Relaxed structures: Ba2TiSnO6

Biaxial strain was applied to Ba2TiSnO6 in the (001) plane. Positive strain is tensile. The atoms and the rest of the lattice relaxed, so that the only stress is the imposed one.

Ba2TiSnO6 (P4/mmm), -1% biaxial strain in the (001) plane, relaxed in PBEsol (VASP):
{"group": "P4/mmm", "cell": {"a": 4.027, "c": 8.153}, "sites": [["Ba", "2h", 0.5, 0.5, 0.2576], ["O", "2e", 0, 0.5, 0.5], ["O", "2f", 0, 0.5, 0], ["O", "2g", 0, 0, 0.2597], ["Sn", "1a", 0, 0, 0], ["Ti", "1b", 0, 0, 0.5]]}

Ba2TiSnO6 (P4/mmm), -1.5% biaxial strain in the (001) plane, other dimensions held, relaxed in PBEsol (VASP):
{"group": "P4/mmm", "cell": {"a": 4.006, "c": 8.097}, "sites": [["Ba", "2h", 0.5, 0.5, 0.2574], ["O", "2e", 0, 0.5, 0.5], ["O", "2f", 0, 0.5, 0], ["O", "2g", 0, 0, 0.2594], ["Sn", "1a", 0, 0, 0], ["Ti", "1b", 0, 0, 0.5]]}
